Relaxed structures: CuBiO2

In CuBiO2, one O atom in 16 was replaced by H, P or S. All runs used one cell of 32 atoms, in which the atoms and the lattice relaxed.

CuBiO2 (Immm), relaxed in r2SCAN:
{"group": "Immm", "cell": {"a": 4.001, "b": 5.912, "c": 11.147}, "sites": [["Bi", "4i", 0, 0, 0.3053], ["Cu", "4g", 0, 0.2205, 0], ["O", "8l", 0, 0.2519, 0.162]]}

CuBiO2 (Immm), relaxed in PBEsol:
{"group": "Immm", "cell": {"a": 3.952, "b": 5.915, "c": 11.142}, "sites": [["Bi", "4i", 0, 0, 0.3069], ["Cu", "4g", 0, 0.2222, 0], ["O", "8l", 0, 0.253, 0.1612]]}

CuBiO2 (Immm), relaxed in r2SCAN+rVV10:
{"group": "Immm", "cell": {"a": 3.972, "b": 5.88, "c": 11.107}, "sites": [["Bi", "4i", 0, 0, 0.3071], ["Cu", "4g", 0, 0.2194, 0], ["O", "8l", 0, 0.2513, 0.1623]]}

H substituting for O in CuBiO2 (Immm), 1 in 16, relaxed in r2SCAN:
32
Lattice="-3.9676 5.928 -0.021 3.9676 5.928 -0.021 -3.9676 0.0392 -11.1316" pbc="T T T"
Cu -3.968 4.644 -11.108
Cu -3.968 7.253 -11.129
Cu -3.968 10.577 -11.141
H -3.968 7.158 -9.632
O -3.968 1.492 -9.32
O -3.968 4.292 -9.308
O -3.968 10.353 -9.332
Bi -2.057 3.018 -9.015
Bi -1.91 8.946 -9.036
Bi 0 5.94 -7.729
Bi -3.968 5.907 -7.492
O -1.915 1.53 -7.41
O -2.027 4.497 -7.396
O -2.053 7.458 -7.431
O -1.94 10.425 -7.417
Cu -1.934 1.701 -5.596
Cu -2.039 4.307 -5.582
Cu -2.033 7.629 -5.617
Cu -1.928 10.235 -5.603
O -1.989 1.521 -3.789
O -1.982 4.495 -3.779
O -1.979 7.449 -3.81
O -1.985 10.424 -3.8
Bi -3.968 5.964 -3.436
Bi 0 5.981 -3.422
Bi -1.987 3.007 -2.172
Bi -1.981 8.935 -2.193
O 0 1.539 -1.797
O 0 4.513 -1.786
O 0 7.483 -1.816
O 0 10.391 -1.815
Cu 0 1.298 -0.006

H substituting for O in CuBiO2 (Immm), 1 in 16, relaxed in PBEsol:
32
Lattice="-3.9212 5.9189 -0.0412 3.9212 5.9189 -0.0412 -3.9212 0.0772 -11.0952" pbc="T T T"
Cu -3.921 4.683 -11.088
Cu -3.921 7.317 -11.069
Cu -3.921 10.586 -11.148
H -3.921 7.199 -9.561
O -3.921 10.351 -9.352
O -3.921 1.532 -9.302
O -3.921 4.358 -9.3
Bi -1.905 8.944 -9.078
Bi -2.016 3.025 -9.036
Bi 0 5.956 -7.696
Bi -3.921 5.904 -7.48
O -1.863 1.529 -7.406
O -1.974 4.504 -7.378
O -2.058 7.448 -7.447
O -1.948 10.423 -7.419
Cu -1.906 1.7 -5.597
Cu -1.983 4.322 -5.576
Cu -2.015 7.619 -5.639
Cu -1.939 10.241 -5.618
O -1.972 1.534 -3.799
O -1.954 4.515 -3.784
O -1.949 7.453 -3.841
O -1.968 10.434 -3.825
Bi -3.921 5.967 -3.481
Bi 0 5.991 -3.445
Bi -1.961 8.938 -2.189
Bi -1.961 3.019 -2.147
O 0 10.386 -1.851
O 0 1.548 -1.795
O 0 4.501 -1.79
O 0 7.481 -1.787
Cu 0 1.308 -0.014

H substituting for O in CuBiO2 (Immm), 1 in 16, relaxed in r2SCAN+rVV10:
32
Lattice="-3.9361 5.8971 -0.0309 3.9361 5.8971 -0.0309 -3.9361 0.0578 -11.0928" pbc="T T T"
Cu -3.936 4.647 -11.078
Cu -3.936 7.231 -11.087
Cu -3.936 10.551 -11.121
H -3.936 7.121 -9.59
O -3.936 1.493 -9.286
O -3.936 4.29 -9.284
O -3.936 10.313 -9.318
Bi -2.032 3.006 -9.011
Bi -1.904 8.903 -9.041
Bi 0 5.918 -7.691
Bi -3.936 5.884 -7.47
O -1.885 1.534 -7.393
O -1.996 4.477 -7.381
O -2.051 7.431 -7.424
O -1.94 10.374 -7.412
Cu -1.917 1.709 -5.581
Cu -2.012 4.285 -5.57
Cu -2.02 7.606 -5.612
Cu -1.924 10.183 -5.601
O -1.977 1.529 -3.778
O -1.966 4.478 -3.771
O -1.959 7.426 -3.809
O -1.97 10.375 -3.802
Bi -3.936 5.94 -3.454
Bi 0 5.962 -3.437
Bi -1.966 8.9 -2.181
Bi -1.97 3.003 -2.15
O 0 1.536 -1.794
O 0 4.499 -1.791
O 0 7.446 -1.809
O 0 10.352 -1.831
Cu 0 1.286 -0.008

P substituting for O in CuBiO2 (Immm), 1 in 16, spin-polarized, relaxed in r2SCAN:
32
Lattice="-4.0327 6.0135 -0.0082 4.0327 6.0135 -0.0082 -4.0327 0.0148 -11.2998" pbc="T T T"
Cu -4.033 1.329 -11.258
Cu -4.033 10.707 -11.232
Cu -4.033 4.967 -11.067
P -4.033 7.112 -9.975
O -4.033 1.456 -9.44
O -4.033 4.232 -9.358
O -4.033 10.476 -9.43
Bi -2.096 2.914 -9.014
Bi -1.937 8.927 -9.022
Bi 0 5.969 -7.856
Bi -4.033 5.78 -7.676
O -2.155 1.461 -7.388
O -2.118 4.479 -7.407
O -1.877 7.475 -7.396
O -1.915 10.493 -7.415
Cu -1.98 1.66 -5.6
Cu -1.973 4.297 -5.61
Cu -2.053 7.673 -5.608
Cu -2.059 10.311 -5.618
O -1.804 1.522 -3.791
O -1.793 4.503 -3.814
O -2.229 7.536 -3.799
O -2.24 10.516 -3.822
Bi 0 5.973 -3.632
Bi -4.033 6.198 -3.339
O 0 7.985 -2.445
Bi -2.074 3.073 -2.225
Bi -1.958 9.086 -2.233
O 0 10.618 -1.754
O 0 1.631 -1.745
O 0 5.18 -1.638
Cu 0 7.144 -0.754

P substituting for O in CuBiO2 (Immm), 1 in 16, spin-polarized, relaxed in PBEsol:
32
Lattice="-3.9567 5.9681 -0.081 3.9567 5.9681 -0.081 -3.9567 0.1514 -11.3542" pbc="T T T"
Cu -3.957 10.655 -11.394
Cu -3.957 1.405 -11.326
Cu -3.957 5.227 -11.303
P -3.957 7.13 -10.054
O -3.957 4.398 -9.604
O -3.957 10.399 -9.599
O -3.957 1.483 -9.512
Bi -1.885 8.934 -9.198
Bi -2.072 2.966 -9.117
Bi 0 5.98 -7.932
Bi -3.957 5.856 -7.719
O -1.871 10.475 -7.558
O -2.085 4.507 -7.477
O -1.859 7.46 -7.528
O -2.097 1.492 -7.447
Cu -1.972 10.326 -5.763
Cu -1.927 1.702 -5.664
Cu -1.985 4.358 -5.682
Cu -2.029 7.67 -5.745
O -2.208 7.568 -3.951
O -2.087 10.561 -3.978
O -1.749 1.6 -3.87
O -1.87 4.593 -3.897
Bi 0 6.016 -3.677
Bi -3.957 6.145 -3.44
O 0 7.902 -2.474
Bi -1.951 3.15 -2.261
Bi -2.006 9.118 -2.342
O 0 10.548 -1.852
O 0 4.813 -1.815
O 0 1.633 -1.735
Cu 0 7.485 -0.699

P substituting for O in CuBiO2 (Immm), 1 in 16, spin-polarized, relaxed in r2SCAN+rVV10:
32
Lattice="-3.9836 5.9724 -0.0136 3.9836 5.9724 -0.0136 -3.9836 0.0248 -11.2743" pbc="T T T"
Cu -3.984 1.32 -11.227
Cu -3.984 10.65 -11.202
Cu -3.984 4.912 -11.065
P -3.984 7.045 -9.971
O -3.984 1.442 -9.41
O -3.984 10.406 -9.405
O -3.984 4.208 -9.344
Bi -2.058 2.905 -9.017
Bi -1.926 8.878 -9.03
Bi 0 5.929 -7.817
Bi -3.984 5.773 -7.649
O -2.086 1.459 -7.378
O -2.071 4.454 -7.395
O -1.897 7.431 -7.391
O -1.913 10.426 -7.408
Cu -1.936 1.668 -5.592
Cu -1.956 4.27 -5.598
Cu -2.048 7.64 -5.605
Cu -2.028 10.242 -5.612
O -1.782 1.529 -3.786
O -1.796 4.491 -3.804
O -2.201 7.502 -3.799
O -2.187 10.463 -3.818
Bi 0 5.967 -3.653
Bi -3.984 6.138 -3.352
O 0 7.932 -2.442
Bi -2.03 3.071 -2.199
Bi -1.954 9.044 -2.212
O 0 1.61 -1.738
O 0 5.112 -1.663
O 0 10.548 -1.745
Cu 0 7.074 -0.77

S substituting for O in CuBiO2 (Immm), 1 in 16, relaxed in r2SCAN:
32
Lattice="-4.0511 6.0146 0.065 4.0511 6.0146 0.065 -4.0511 -0.1224 -11.2896" pbc="T T T"
Cu -4.051 1.232 -11.25
Cu -4.051 4.585 -11.143
Cu -4.051 10.595 -11.112
S -4.051 7.232 -9.699
O -4.051 1.464 -9.45
O -4.051 4.263 -9.296
O -4.051 10.497 -9.291
Bi -2.118 2.972 -8.983
Bi -1.933 8.986 -8.918
Bi 0 6.016 -7.791
Bi -4.051 5.726 -7.591
O -2.202 1.455 -7.399
O -2.162 4.454 -7.344
O -1.849 7.47 -7.334
O -1.889 10.468 -7.279
Cu -2.012 1.611 -5.602
Cu -2.023 4.256 -5.547
Cu -2.039 7.625 -5.537
Cu -2.028 10.271 -5.482
O -1.823 1.448 -3.801
O -1.884 4.449 -3.753
O -2.228 7.463 -3.736
O -2.167 10.464 -3.688
Bi 0 5.858 -3.476
Bi -4.051 6.072 -3.285
Bi -2.041 2.954 -2.199
O 0 7.694 -2.193
Bi -2.01 8.969 -2.134
O 0 1.535 -1.766
O 0 4.653 -1.681
O 0 10.509 -1.634
Cu 0 7.138 -0.449

S substituting for O in CuBiO2 (Immm), 1 in 16, relaxed in PBEsol:
32
Lattice="-3.9788 6.0017 0.0371 3.9788 6.0017 0.0371 -3.9788 -0.0698 -11.2923" pbc="T T T"
Cu -3.979 1.283 -11.245
Cu -3.979 4.632 -11.177
Cu -3.979 10.602 -11.154
S -3.979 7.236 -9.762
O -3.979 1.484 -9.449
O -3.979 4.306 -9.343
O -3.979 10.472 -9.345
Bi -2.064 2.992 -9.014
Bi -1.914 8.994 -8.977
Bi 0 6.007 -7.796
Bi -3.979 5.79 -7.605
O -2.084 1.448 -7.409
O -2.074 4.478 -7.355
O -1.895 7.45 -7.372
O -1.904 10.48 -7.318
Cu -1.949 1.621 -5.617
Cu -1.987 4.29 -5.564
Cu -2.03 7.623 -5.58
Cu -1.992 10.292 -5.527
O -1.808 1.473 -3.823
O -1.893 4.495 -3.776
O -2.171 7.475 -3.786
O -2.086 10.496 -3.739
Bi 0 5.917 -3.539
Bi -3.979 6.056 -3.323
Bi -1.984 2.999 -2.188
O 0 7.702 -2.216
Bi -1.995 9.001 -2.151
O 0 1.541 -1.749
O 0 4.638 -1.714
O 0 10.48 -1.662
Cu 0 7.115 -0.501

S substituting for O in CuBiO2 (Immm), 1 in 16, relaxed in r2SCAN+rVV10:
32
Lattice="-4.006 5.977 0.0568 4.006 5.977 0.0568 -4.006 -0.1066 -11.2536" pbc="T T T"
Cu -4.006 1.226 -11.207
Cu -4.006 4.566 -11.105
Cu -4.006 10.549 -11.082
S -4.006 7.163 -9.71
O -4.006 1.447 -9.408
O -4.006 4.236 -9.261
O -4.006 10.429 -9.264
Bi -2.081 2.959 -8.976
Bi -1.925 8.936 -8.92
Bi 0 5.971 -7.748
Bi -4.006 5.719 -7.563
O -2.128 1.448 -7.382
O -2.108 4.435 -7.33
O -1.878 7.425 -7.326
O -1.898 10.412 -7.273
Cu -1.97 1.618 -5.588
Cu -1.996 4.231 -5.534
Cu -2.036 7.595 -5.531
Cu -2.01 10.208 -5.478
O -1.81 1.455 -3.788
O -1.876 4.435 -3.742
O -2.196 7.432 -3.731
O -2.13 10.412 -3.685
Bi 0 5.86 -3.504
Bi -4.006 6.031 -3.297
Bi -2.012 2.958 -2.171
O 0 7.675 -2.212
Bi -1.994 8.935 -2.114
O 0 1.52 -1.755
O 0 4.663 -1.684
O 0 10.448 -1.635
Cu 0 7.053 -0.492
